Relaxed structures from a DFT study of interstitial Li in WSe2 (P63/mmc)

They can include metastable forms and reference structures, such as a clean host or a free molecule. Learned potentials proposed many of the starting structures, and made any amorphous part.

A periodic cell (LiSe36W18, charge +1), relaxed in r2SCAN+rVV10:
55
Lattice="9.9001 0 0 4.95 8.5737 0 0 0 13.1509" pbc="T T T"
Li 14.831 8.558 0.018
Se 1.667 0.971 1.693
Se 4.954 0.961 1.669
Se 8.236 0.976 1.692
Se 3.304 3.818 1.67
Se 6.603 3.818 1.667
Se 9.904 3.821 1.671
Se 4.954 6.645 1.695
Se 8.255 6.675 1.669
Se 11.552 6.674 1.671
W 3.307 1.913 3.334
W 6.586 1.914 3.335
W 9.896 1.916 3.342
W 4.948 4.746 3.337
W 8.246 4.765 3.331
W 11.549 4.764 3.332
W 6.604 7.616 3.34
W 9.896 7.623 3.33
W 13.19 7.618 3.339
Se 1.658 0.96 4.992
Se 4.953 0.959 4.996
Se 8.248 0.961 4.993
Se 3.302 3.815 4.999
Se 6.607 3.817 4.999
Se 9.903 3.823 4.995
Se 4.953 6.668 4.993
Se 8.257 6.673 4.993
Se 11.551 6.675 4.994
Se 3.3 1.902 8.15
Se 6.594 1.902 8.149
Se 8.246 4.757 8.147
Se 11.546 4.757 8.146
Se 9.896 7.616 8.148
Se 9.898 1.905 8.15
Se 4.947 4.754 8.15
Se 6.602 7.612 8.151
Se 13.193 7.613 8.153
W 1.661 0.956 9.804
W 4.954 0.952 9.813
W 8.246 0.958 9.803
W 3.301 3.812 9.812
W 6.604 3.81 9.813
W 9.903 3.824 9.808
W 4.955 6.659 9.804
W 8.264 6.661 9.81
W 11.541 6.66 9.809
Se 9.898 1.92 11.449
Se 13.18 7.606 11.447
Se 3.298 1.9 11.471
Se 6.595 1.9 11.473
Se 4.946 4.753 11.472
Se 8.247 4.756 11.476
Se 11.546 4.756 11.474
Se 6.615 7.604 11.45
Se 9.897 7.613 11.473

A periodic cell (LiSe36W18, charge +1), relaxed in r2SCAN+rVV10:
55
Lattice="9.9001 0 0 4.95 8.5737 0 0 0 13.1509" pbc="T T T"
Se 1.66 0.926 1.633
Se 4.963 0.923 1.637
Se 8.262 0.924 1.634
Se 3.315 3.779 1.638
Se 6.612 3.781 1.637
Se 4.961 6.64 1.635
Se 9.917 3.77 1.654
Se 11.576 6.643 1.658
Se 8.237 6.655 1.683
W 3.306 1.869 3.299
W 6.608 1.871 3.298
W 9.908 1.864 3.3
W 4.959 4.731 3.299
W 8.252 4.721 3.313
W 11.564 4.725 3.309
W 6.587 7.6 3.308
W 9.912 7.597 3.314
W 13.216 7.593 3.301
Se 1.659 0.929 4.967
Se 4.963 0.928 4.964
Se 8.263 0.924 4.962
Se 3.317 3.778 4.962
Se 6.608 3.778 4.965
Se 9.914 3.776 4.965
Se 4.956 6.638 4.967
Se 8.254 6.643 4.964
Se 11.568 6.64 4.964
Se 3.27 1.914 8.112
Se 6.573 1.912 8.11
Se 9.873 1.909 8.115
Se 4.921 4.773 8.112
Se 8.221 4.764 8.116
Se 11.529 4.768 8.113
Se 6.568 7.632 8.112
Se 9.874 7.632 8.115
Se 13.176 7.632 8.117
W 1.628 0.964 9.779
W 4.927 0.98 9.773
W 8.225 0.968 9.78
W 3.285 3.818 9.775
W 6.561 3.812 9.772
W 9.885 3.812 9.769
W 4.929 6.68 9.779
W 8.217 6.685 9.765
W 11.537 6.68 9.769
Se 3.272 1.913 11.443
Se 6.57 1.913 11.444
Se 9.874 1.909 11.443
Se 4.922 4.77 11.441
Se 8.205 4.752 11.409
Se 11.544 4.759 11.426
Se 6.573 7.629 11.442
Se 13.175 7.63 11.441
Se 9.875 7.651 11.412
Li 9.725 5.803 13.086

A periodic cell (LiSe76W38, charge +1), relaxed in r2SCAN+rVV10:
115
Lattice="-11.5501 -8.5737 0 -13.2001 5.7158 0 -6.6001 0 -13.1509" pbc="T T T"
Li -6.609 -0.007 -13.144
Se -16.48 -7.607 -11.488
Se -24.754 -4.757 -11.524
Se -21.454 -4.756 -11.522
Se -18.149 -4.762 -11.517
Se -14.844 -4.754 -11.523
Se -26.393 -1.899 -11.522
Se -23.1 -1.902 -11.527
Se -19.8 -1.907 -11.525
Se -16.499 -1.906 -11.526
Se -13.197 -1.898 -11.526
Se -9.898 -1.9 -11.517
Se -21.451 0.949 -11.523
Se -18.149 0.947 -11.524
Se -24.746 0.959 -11.524
Se -14.855 0.957 -11.526
Se -11.558 0.959 -11.523
Se -8.27 0.967 -11.486
Se -19.8 3.791 -11.487
Se -16.502 3.814 -11.518
W -26.402 -3.805 -9.857
W -23.102 -3.805 -9.861
W -19.802 -3.811 -9.857
W -16.498 -3.809 -9.858
W -13.197 -3.803 -9.861
W -21.452 -0.954 -9.861
W -18.149 -0.955 -9.862
W -24.746 -0.949 -9.86
W -14.851 -0.95 -9.864
W -11.55 -0.946 -9.858
W -23.097 1.908 -9.857
W -16.504 1.906 -9.858
W -13.206 1.909 -9.861
W -18.15 -6.656 -9.837
W -14.832 -6.655 -9.849
W -8.259 -0.955 -9.837
W -19.8 1.886 -9.85
W -9.919 1.918 -9.849
W -18.142 4.761 -9.838
Se -16.489 -7.612 -8.185
Se -21.456 -4.753 -8.191
Se -18.148 -4.751 -8.186
Se -14.842 -4.751 -8.191
Se -11.548 -4.758 -8.197
Se -26.39 -1.9 -8.191
Se -23.099 -1.902 -8.196
Se -19.799 -1.903 -8.198
Se -16.497 -1.902 -8.198
Se -13.201 -1.898 -8.198
Se -9.908 -1.905 -8.186
Se -21.452 0.946 -8.191
Se -18.146 0.944 -8.191
Se -14.852 0.953 -8.198
Se -11.561 0.959 -8.191
Se -8.26 0.962 -8.184
Se -19.799 3.801 -8.185
Se -16.493 3.808 -8.187
Se -13.201 3.815 -8.198
Se -18.15 -6.673 -4.952
Se -14.858 -6.667 -4.963
Se -11.551 -6.659 -4.966
Se -23.091 -3.82 -4.966
Se -19.789 -3.817 -4.958
Se -16.499 -3.812 -4.952
Se -13.204 -3.803 -4.958
Se -9.898 -3.805 -4.959
Se -21.443 -0.953 -4.964
Se -18.15 -0.96 -4.952
Se -14.854 -0.957 -4.952
Se -11.551 -0.955 -4.952
Se -8.252 -0.956 -4.953
Se -4.961 -0.959 -4.959
Se -19.802 1.9 -4.953
Se -16.509 1.892 -4.959
Se -13.202 1.892 -4.964
Se -9.895 1.894 -4.959
Se -14.862 4.753 -4.966
W -13.209 -7.619 -3.313
W -21.432 -4.777 -3.301
W -18.144 -4.768 -3.288
W -14.847 -4.765 -3.292
W -8.253 -4.767 -3.293
W -11.55 -4.745 -3.3
W -23.091 -1.903 -3.313
W -19.801 -1.912 -3.292
W -16.5 -1.909 -3.286
W -13.202 -1.904 -3.288
W -9.899 -1.905 -3.289
W -6.604 -1.91 -3.289
W -18.154 0.945 -3.289
W -8.248 0.947 -3.289
W -4.948 0.947 -3.293
W -14.853 0.951 -3.293
W -11.549 0.952 -3.293
W -16.519 3.796 -3.301
W -13.2 3.797 -3.313
Se -11.55 -6.65 -1.663
Se -23.082 -3.825 -1.664
Se -14.87 4.748 -1.664
Se -14.848 -6.673 -1.632
Se -19.793 -3.818 -1.627
Se -16.496 -3.816 -1.624
Se -13.201 -3.806 -1.626
Se -9.899 -3.808 -1.627
Se -6.605 -3.817 -1.626
Se -21.452 -0.958 -1.633
Se -18.154 -0.961 -1.624
Se -14.852 -0.952 -1.624
Se -11.551 -0.951 -1.625
Se -8.251 -0.956 -1.623
Se -4.957 -0.959 -1.628
Se -16.507 1.896 -1.628
Se -13.201 1.904 -1.633
Se -9.897 1.898 -1.627
Se -6.596 1.899 -1.625

A periodic cell (LiSe76W38, charge +1), relaxed in r2SCAN+rVV10:
115
Lattice="-11.5501 -8.5737 0 -13.2001 5.7158 0 -6.6001 0 -13.1509" pbc="T T T"
Se -16.482 -7.642 -11.52
Se -24.729 -4.782 -11.523
Se -21.428 -4.774 -11.522
Se -18.129 -4.777 -11.514
Se -14.829 -4.797 -11.487
Se -26.38 -1.928 -11.52
Se -23.086 -1.918 -11.522
Se -19.79 -1.917 -11.518
Se -16.505 -1.906 -11.474
Se -13.162 -1.912 -11.486
Se -9.876 -1.918 -11.519
Se -24.734 0.939 -11.514
Se -21.436 0.94 -11.519
Se -18.137 0.943 -11.518
Se -14.83 0.935 -11.513
Se -11.525 0.942 -11.519
Se -8.227 0.94 -11.522
Se -19.781 3.795 -11.523
Se -16.481 3.79 -11.521
W -18.129 -6.684 -9.854
W -26.38 -3.831 -9.858
W -23.082 -3.825 -9.86
W -19.781 -3.822 -9.854
W -24.735 -0.969 -9.854
W -21.438 -0.967 -9.856
W -8.228 -0.967 -9.858
W -23.084 1.893 -9.853
W -19.784 1.893 -9.856
W -16.483 1.887 -9.853
W -13.179 1.889 -9.854
W -9.877 1.894 -9.859
W -18.133 4.745 -9.858
W -14.832 -6.703 -9.848
W -16.49 -3.833 -9.833
W -13.174 -3.831 -9.834
W -18.154 -0.955 -9.843
W -14.829 -0.957 -9.833
W -11.515 -0.957 -9.847
Se -16.483 -7.645 -8.188
Se -21.432 -4.776 -8.194
Se -18.139 -4.783 -8.183
Se -14.83 -4.791 -8.18
Se -11.524 -4.784 -8.183
Se -26.379 -1.931 -8.188
Se -23.084 -1.923 -8.193
Se -19.794 -1.918 -8.185
Se -16.492 -1.914 -8.181
Se -13.169 -1.914 -8.18
Se -9.872 -1.917 -8.187
Se -21.433 0.939 -8.193
Se -18.138 0.947 -8.185
Se -14.829 0.947 -8.182
Se -11.523 0.946 -8.189
Se -8.23 0.939 -8.194
Se -19.781 3.797 -8.193
Se -16.481 3.795 -8.194
Se -13.178 3.796 -8.194
Se -14.864 -6.652 -4.953
Se -11.571 -6.659 -4.96
Se -18.16 -6.641 -4.959
Se -23.116 -3.792 -4.953
Se -19.813 -3.792 -4.954
Se -16.513 -3.793 -4.955
Se -13.223 -3.795 -4.961
Se -9.923 -3.799 -4.965
Se -21.464 -0.944 -4.965
Se -18.156 -0.942 -4.961
Se -14.861 -0.935 -4.955
Se -11.567 -0.93 -4.964
Se -8.261 -0.922 -4.965
Se -4.954 -0.931 -4.964
Se -19.802 1.917 -4.968
Se -16.502 1.921 -4.959
Se -13.21 1.926 -4.953
Se -9.915 1.935 -4.96
Se -14.861 4.778 -4.953
W -13.215 -7.607 -3.289
W -11.581 -4.756 -3.302
W -8.26 -4.756 -3.314
W -21.464 -4.74 -3.289
W -18.161 -4.741 -3.29
W -14.866 -4.745 -3.29
W -23.115 -1.885 -3.293
W -19.811 -1.884 -3.294
W -16.509 -1.889 -3.29
W -13.21 -1.89 -3.294
W -9.919 -1.882 -3.312
W -6.601 -1.884 -3.313
W -18.144 0.961 -3.301
W -14.856 0.97 -3.29
W -11.558 0.973 -3.293
W -8.262 0.993 -3.3
W -4.965 0.971 -3.293
W -16.512 3.826 -3.292
W -13.212 3.829 -3.287
Se -9.93 -3.808 -1.665
Se -6.593 -3.805 -1.661
Se -8.257 -0.911 -1.664
Se -14.866 -6.652 -1.626
Se -11.569 -6.656 -1.628
Se -23.114 -3.787 -1.625
Se -19.813 -3.787 -1.626
Se -16.512 -3.792 -1.624
Se -13.219 -3.794 -1.628
Se -21.462 -0.933 -1.634
Se -18.157 -0.939 -1.629
Se -14.858 -0.937 -1.627
Se -11.56 -0.936 -1.633
Se -4.963 -0.937 -1.632
Se -16.505 1.92 -1.629
Se -13.208 1.923 -1.625
Se -9.914 1.932 -1.627
Se -6.611 1.931 -1.627
Se -14.865 4.778 -1.624
Li -8.32 -2.811 -0.01

A periodic cell (LiSe36W18, charge +1), relaxed in r2SCAN+rVV10:
55
Lattice="9.9001 0 0 4.95 8.5737 0 0 0 13.1509" pbc="T T T"
Se 4.943 0.95 1.592
Se 1.644 0.951 1.594
Se 8.242 0.953 1.596
Se 3.294 3.788 1.617
Se 6.596 3.805 1.597
Se 9.893 3.807 1.597
Se 4.961 6.672 1.607
Se 8.245 6.665 1.594
Se 11.528 6.675 1.618
W 3.289 1.884 3.26
W 6.586 1.895 3.258
W 9.889 1.897 3.256
W 4.946 4.752 3.265
W 8.239 4.756 3.257
W 11.532 4.75 3.268
W 6.598 7.618 3.257
W 9.878 7.62 3.26
W 13.191 7.619 3.264
Se 1.642 0.947 4.921
Se 4.943 0.948 4.925
Se 8.245 0.951 4.918
Se 3.295 3.801 4.921
Se 6.597 3.806 4.919
Se 9.89 3.805 4.923
Se 4.949 6.667 4.918
Se 8.243 6.667 4.92
Se 11.541 6.668 4.92
Se 3.288 1.893 8.125
Se 6.587 1.895 8.123
Se 9.887 1.896 8.119
Se 4.94 4.751 8.122
Se 8.236 4.754 8.122
Se 11.533 4.753 8.127
Se 6.589 7.614 8.121
Se 9.886 7.613 8.122
Se 13.189 7.615 8.125
W 1.641 0.949 9.786
W 4.945 0.948 9.787
W 8.243 0.96 9.785
W 3.292 3.798 9.778
W 6.6 3.801 9.784
W 9.88 3.799 9.782
W 4.951 6.666 9.777
W 8.243 6.664 9.786
W 11.535 6.666 9.779
Se 3.288 1.892 11.447
Se 9.888 1.895 11.449
Se 4.951 4.745 11.429
Se 11.512 4.737 11.427
Se 8.236 4.753 11.448
Se 6.59 7.613 11.446
Se 9.886 7.611 11.449
Se 13.192 7.629 11.429
Se 6.588 1.898 11.452
Li 3.317 5.735 13.102

A periodic cell (LiSe76W38, charge +1), relaxed in r2SCAN+rVV10:
115
Lattice="-11.5501 -8.5737 0 -13.2001 5.7158 0 -6.6001 0 -13.1509" pbc="T T T"
Li -11.524 -2.836 -13.147
Se -16.495 -7.618 -11.515
Se -24.749 -4.766 -11.516
Se -21.446 -4.766 -11.516
Se -18.146 -4.759 -11.516
Se -14.849 -4.762 -11.508
Se -26.401 -1.912 -11.514
Se -23.096 -1.913 -11.514
Se -19.803 -1.904 -11.516
Se -16.508 -1.901 -11.513
Se -13.218 -1.894 -11.48
Se -9.877 -1.892 -11.475
Se -24.749 0.932 -11.48
Se -21.448 0.953 -11.507
Se -18.152 0.956 -11.515
Se -14.854 0.96 -11.513
Se -11.548 0.955 -11.508
Se -8.241 0.96 -11.512
Se -19.79 3.814 -11.512
Se -16.499 3.812 -11.517
W -18.144 -6.663 -9.85
W -26.399 -3.813 -9.851
W -23.096 -3.814 -9.851
W -19.798 -3.809 -9.852
W -18.153 -0.949 -9.851
W -16.5 1.909 -9.851
W -18.144 4.766 -9.85
W -14.846 -6.667 -9.847
W -16.498 -3.806 -9.848
W -13.206 -3.814 -9.829
W -24.748 -0.972 -9.842
W -21.45 -0.953 -9.848
W -14.866 -0.94 -9.841
W -11.548 -0.941 -9.828
W -8.229 -0.94 -9.839
W -23.09 1.901 -9.828
W -19.798 1.909 -9.846
W -13.199 1.905 -9.848
W -9.895 1.906 -9.847
Se -16.496 -7.619 -8.186
Se -21.446 -4.762 -8.187
Se -18.149 -4.759 -8.187
Se -14.855 -4.765 -8.177
Se -11.549 -4.773 -8.176
Se -26.4 -1.912 -8.182
Se -23.096 -1.914 -8.182
Se -19.8 -1.906 -8.187
Se -16.507 -1.901 -8.182
Se -13.208 -1.899 -8.176
Se -9.889 -1.899 -8.176
Se -21.442 0.949 -8.177
Se -18.149 0.955 -8.186
Se -14.854 0.96 -8.181
Se -11.547 0.962 -8.177
Se -8.241 0.961 -8.181
Se -19.789 3.814 -8.18
Se -16.498 3.812 -8.186
Se -13.198 3.811 -8.187
Se -18.156 -6.661 -4.971
Se -14.851 -6.662 -4.971
Se -11.555 -6.672 -4.966
Se -23.103 -3.816 -4.965
Se -19.806 -3.813 -4.965
Se -16.503 -3.812 -4.966
Se -13.203 -3.813 -4.967
Se -9.911 -3.815 -4.972
Se -21.46 -0.962 -4.971
Se -18.154 -0.963 -4.975
Se -14.847 -0.961 -4.971
Se -11.552 -0.956 -4.967
Se -8.259 -0.95 -4.975
Se -4.953 -0.943 -4.976
Se -19.812 1.898 -4.977
Se -16.494 1.897 -4.976
Se -13.194 1.9 -4.971
Se -9.901 1.905 -4.966
Se -14.847 4.764 -4.975
W -13.206 -7.623 -3.305
W -21.454 -4.766 -3.3
W -18.155 -4.761 -3.301
W -14.852 -4.762 -3.302
W -11.557 -4.767 -3.302
W -8.27 -4.776 -3.311
W -23.107 -1.912 -3.302
W -19.806 -1.907 -3.305
W -16.502 -1.906 -3.305
W -13.201 -1.911 -3.302
W -9.903 -1.91 -3.306
W -6.612 -1.904 -3.324
W -18.155 0.94 -3.324
W -14.835 0.939 -3.312
W -11.548 0.948 -3.302
W -8.251 0.951 -3.305
W -4.954 0.972 -3.311
W -16.495 3.812 -3.324
W -13.203 3.804 -3.305
Se -6.621 -3.824 -1.672
Se -4.955 -0.932 -1.675
Se -16.484 1.89 -1.675
Se -14.85 -6.662 -1.639
Se -11.556 -6.672 -1.638
Se -23.105 -3.816 -1.637
Se -19.805 -3.809 -1.636
Se -16.503 -3.808 -1.637
Se -13.202 -3.813 -1.635
Se -9.91 -3.815 -1.64
Se -21.46 -0.961 -1.64
Se -18.154 -0.956 -1.644
Se -14.847 -0.961 -1.639
Se -11.549 -0.957 -1.638
Se -8.254 -0.955 -1.644
Se -13.193 1.9 -1.639
Se -9.899 1.903 -1.636
Se -6.605 1.913 -1.639
Se -14.852 4.761 -1.645

A periodic cell (LiSe36W18, charge +1), relaxed in r2SCAN+rVV10:
55
Lattice="9.9001 0 0 4.95 8.5737 0 0 0 13.1509" pbc="T T T"
Se 1.668 0.941 1.565
Se 4.934 0.938 1.565
Se 8.25 0.944 1.564
Se 3.302 3.803 1.589
Se 6.598 3.821 1.562
Se 9.906 3.819 1.563
Se 4.965 6.65 1.563
Se 8.25 6.659 1.591
Se 11.536 6.65 1.565
W 3.297 1.888 3.242
W 6.561 1.915 3.202
W 9.931 1.913 3.201
W 8.247 4.742 3.239
W 4.954 4.755 3.241
W 11.543 4.754 3.241
W 6.591 7.612 3.239
W 9.901 7.611 3.24
W 13.198 7.568 3.203
Se 8.25 0.948 4.748
Se 1.648 0.949 4.898
Se 4.955 0.948 4.899
Se 3.303 3.804 4.903
Se 6.6 3.799 4.901
Se 9.904 3.797 4.899
Se 4.948 6.662 4.901
Se 8.25 6.659 4.901
Se 11.556 6.662 4.899
Li 8.254 0.886 7.03
Se 3.306 1.867 8.307
Se 6.551 1.903 8.336
Se 9.961 1.903 8.337
Se 4.959 4.729 8.303
Se 8.255 4.733 8.298
Se 11.552 4.73 8.307
Se 13.206 7.514 8.341
Se 6.609 7.583 8.298
Se 9.901 7.584 8.3
W 1.675 0.907 9.977
W 4.946 0.907 9.977
W 8.261 0.921 9.97
W 3.312 3.782 9.967
W 6.614 3.799 9.976
W 9.905 3.8 9.977
W 4.981 6.628 9.977
W 8.258 6.637 9.962
W 11.539 6.631 9.978
Se 3.307 1.873 11.635
Se 6.607 1.87 11.623
Se 9.906 1.87 11.623
Se 4.956 4.725 11.637
Se 8.256 4.736 11.638
Se 11.558 4.726 11.636
Se 6.613 7.581 11.638
Se 9.896 7.581 11.638
Se 13.207 7.584 11.623

A periodic cell (LiSe36W18, charge +1), relaxed in HSE06:
55
Lattice="9.9001 0 0 4.95 8.5737 0 0 0 13.1509" pbc="T T T"
Li 14.831 8.558 0.018
Se 1.666 0.97 1.703
Se 4.953 0.96 1.679
Se 8.235 0.975 1.702
Se 3.303 3.817 1.679
Se 6.603 3.817 1.677
Se 9.903 3.82 1.681
Se 4.953 6.644 1.704
Se 8.254 6.674 1.679
Se 11.551 6.674 1.68
W 3.308 1.913 3.334
W 6.586 1.915 3.334
W 9.896 1.917 3.342
W 4.949 4.747 3.337
W 8.247 4.765 3.331
W 11.55 4.764 3.332
W 6.604 7.617 3.34
W 9.897 7.623 3.33
W 13.191 7.619 3.339
Se 1.657 0.96 4.982
Se 4.952 0.958 4.986
Se 8.247 0.96 4.984
Se 3.301 3.814 4.989
Se 6.606 3.816 4.99
Se 9.902 3.822 4.985
Se 4.952 6.667 4.984
Se 8.255 6.673 4.984
Se 11.55 6.674 4.984
Se 3.301 1.902 8.159
Se 6.595 1.903 8.159
Se 9.899 1.906 8.16
Se 4.948 4.755 8.16
Se 8.247 4.758 8.156
Se 11.547 4.758 8.155
Se 6.603 7.613 8.161
Se 9.897 7.616 8.157
Se 13.194 7.613 8.163
W 1.66 0.956 9.804
W 4.954 0.951 9.813
W 8.245 0.958 9.803
W 3.301 3.811 9.812
W 6.604 3.809 9.813
W 9.902 3.823 9.808
W 4.955 6.659 9.804
W 8.264 6.66 9.81
W 11.54 6.66 9.809
Se 9.899 1.921 11.44
Se 6.616 7.605 11.441
Se 13.181 7.607 11.437
Se 3.299 1.901 11.461
Se 6.596 1.901 11.463
Se 4.947 4.754 11.462
Se 8.248 4.756 11.466
Se 11.547 4.757 11.464
Se 9.898 7.614 11.464

A periodic cell (LiSe36W18, net moment 1 μB), relaxed in HSE06:
55
Lattice="9.9001 0 0 4.95 8.5737 0 0 0 13.1509" pbc="T T T"
Li 14.835 8.562 0.012
Se 1.665 0.968 1.701
Se 4.951 0.96 1.679
Se 8.236 0.968 1.703
Se 3.303 3.816 1.676
Se 6.599 3.815 1.677
Se 9.9 3.817 1.678
Se 4.952 6.654 1.7
Se 8.251 6.67 1.683
Se 11.547 6.672 1.681
W 3.309 1.917 3.337
W 6.587 1.915 3.338
W 9.899 1.919 3.344
W 4.947 4.757 3.338
W 8.246 4.76 3.334
W 11.549 4.761 3.333
W 6.603 7.621 3.344
W 9.896 7.627 3.334
W 13.19 7.616 3.343
Se 1.658 0.961 4.992
Se 4.954 0.958 4.993
Se 8.252 0.959 4.99
Se 3.307 3.817 4.995
Se 6.603 3.816 4.994
Se 9.904 3.82 4.992
Se 4.955 6.671 4.993
Se 8.257 6.669 4.99
Se 11.549 6.669 4.99
Se 9.895 1.903 8.149
Se 11.543 4.756 8.149
Se 3.302 1.905 8.155
Se 6.593 1.905 8.153
Se 4.947 4.754 8.152
Se 8.247 4.758 8.151
Se 6.598 7.615 8.152
Se 9.896 7.615 8.151
Se 13.191 7.613 8.153
W 4.955 0.947 9.81
W 1.659 0.957 9.8
W 8.248 0.956 9.799
W 3.3 3.815 9.811
W 6.604 3.813 9.81
W 9.903 3.815 9.806
W 4.952 6.655 9.799
W 8.263 6.661 9.806
W 11.54 6.656 9.806
Se 9.9 1.917 11.445
Se 6.613 7.609 11.441
Se 13.185 7.608 11.44
Se 3.303 1.903 11.462
Se 6.599 1.903 11.462
Se 4.951 4.757 11.466
Se 8.251 4.759 11.466
Se 11.547 4.757 11.469
Se 9.9 7.614 11.466

A periodic cell (LiSe36W18, charge +1), relaxed in DD-RSH-CAM:
55
Lattice="9.9001 0 0 4.95 8.5737 0 0 0 13.1509" pbc="T T T"
Li 14.834 8.561 0.015
Se 1.666 0.968 1.696
Se 4.953 0.96 1.672
Se 8.237 0.971 1.696
Se 3.303 3.817 1.672
Se 6.603 3.817 1.67
Se 9.903 3.819 1.674
Se 4.954 6.653 1.697
Se 8.254 6.674 1.673
Se 11.552 6.674 1.673
W 3.308 1.913 3.33
W 6.587 1.914 3.331
W 9.897 1.915 3.339
W 4.948 4.75 3.332
W 8.246 4.764 3.328
W 11.548 4.764 3.328
W 6.605 7.617 3.338
W 9.897 7.623 3.327
W 13.19 7.618 3.338
Se 1.658 0.961 4.984
Se 4.952 0.958 4.986
Se 8.247 0.961 4.985
Se 3.302 3.815 4.987
Se 6.604 3.816 4.988
Se 9.903 3.821 4.985
Se 4.952 6.668 4.985
Se 8.256 6.672 4.985
Se 11.55 6.673 4.985
Se 3.302 1.902 8.158
Se 6.593 1.902 8.158
Se 9.898 1.906 8.158
Se 4.948 4.754 8.158
Se 8.247 4.758 8.157
Se 11.547 4.758 8.157
Se 6.603 7.613 8.158
Se 9.897 7.615 8.157
Se 13.192 7.613 8.16
W 1.66 0.956 9.805
W 4.953 0.951 9.816
W 8.246 0.958 9.804
W 3.302 3.811 9.816
W 6.604 3.81 9.816
W 9.902 3.822 9.813
W 4.954 6.659 9.805
W 8.263 6.661 9.814
W 11.541 6.661 9.813
Se 9.898 1.917 11.448
Se 6.612 7.607 11.449
Se 13.183 7.607 11.446
Se 3.299 1.9 11.47
Se 6.596 1.9 11.471
Se 4.948 4.755 11.471
Se 8.247 4.756 11.474
Se 11.547 4.757 11.473
Se 9.897 7.614 11.472

A periodic cell (LiSe36W18, net moment 1 μB), relaxed in DD-RSH-CAM:
55
Lattice="9.9001 0 0 4.95 8.5737 0 0 0 13.1509" pbc="T T T"
Li 14.836 8.563 0.009
Se 1.663 0.967 1.693
Se 4.952 0.961 1.671
Se 8.239 0.967 1.696
Se 3.305 3.817 1.669
Se 6.599 3.816 1.67
Se 9.9 3.817 1.67
Se 4.953 6.658 1.691
Se 8.252 6.67 1.676
Se 11.547 6.672 1.675
W 3.309 1.916 3.333
W 6.587 1.913 3.333
W 9.899 1.92 3.341
W 4.948 4.76 3.334
W 8.246 4.758 3.33
W 11.549 4.759 3.328
W 6.601 7.62 3.341
W 9.895 7.628 3.33
W 13.191 7.614 3.341
Se 1.658 0.962 4.991
Se 4.955 0.96 4.991
Se 8.252 0.959 4.99
Se 3.308 3.817 4.992
Se 6.601 3.816 4.992
Se 9.904 3.82 4.991
Se 4.956 6.672 4.995
Se 8.257 6.669 4.988
Se 11.547 6.669 4.988
Se 9.895 1.902 8.148
Se 3.303 1.906 8.156
Se 6.593 1.905 8.155
Se 4.947 4.754 8.153
Se 8.249 4.758 8.153
Se 11.541 4.756 8.151
Se 6.598 7.615 8.153
Se 9.896 7.614 8.153
Se 13.192 7.613 8.154
W 4.956 0.945 9.814
W 1.658 0.959 9.803
W 8.249 0.957 9.803
W 3.301 3.817 9.816
W 6.603 3.815 9.814
W 9.903 3.812 9.811
W 4.952 6.654 9.803
W 8.262 6.663 9.811
W 11.54 6.656 9.811
Se 6.609 7.609 11.449
Se 13.186 7.608 11.448
Se 3.303 1.902 11.468
Se 6.598 1.903 11.468
Se 9.899 1.913 11.454
Se 4.95 4.757 11.474
Se 8.251 4.758 11.473
Se 11.545 4.757 11.476
Se 9.899 7.613 11.473
